Relaxed structures: BaSeO3

In BaSeO3, every Se atom was replaced by C, S or Te. Each began in the structure of BaSeO3, and the atoms and the lattice relaxed within its symmetry.

BaSeO3 (P21/m), relaxed in vdW-DF2 (SIESTA):
{"group": "P2_1/m", "cell": {"a": 4.833, "b": 5.846, "c": 7.131, "beta": 108.19}, "sites": [["Ba", "2e", 0.155, 0.25, 0.298], ["O", "2e", 0.1691, 0.75, 0.1157], ["O", "4f", 0.3258, 0.0089, 0.6719], ["Se", "2e", 0.4403, 0.25, 0.8386]]}

BaCO3 (P21/m), relaxed in r2SCAN (VASP):
{"group": "P2_1/m", "cell": {"a": 4.545, "b": 5.307, "c": 6.838, "beta": 108.57}, "sites": [["Ba", "2e", 0.1065, 0.25, 0.2702], ["C", "2e", 0.4973, 0.25, 0.7433], ["O", "2e", 0.2171, 0.75, 0.1365], ["O", "4f", 0.3581, 0.039, 0.6785]]}

BaSO3 (P21/m), relaxed in vdW-DF2 (SIESTA):
{"group": "P2_1/m", "cell": {"a": 4.754, "b": 5.616, "c": 6.825, "beta": 106.7}, "sites": [["Ba", "2e", 0.1564, 0.25, 0.2768], ["O", "2e", 0.2222, 0.75, 0.1283], ["O", "4f", 0.3194, 0.0249, 0.6781], ["S", "2e", 0.4256, 0.25, 0.8261]]}
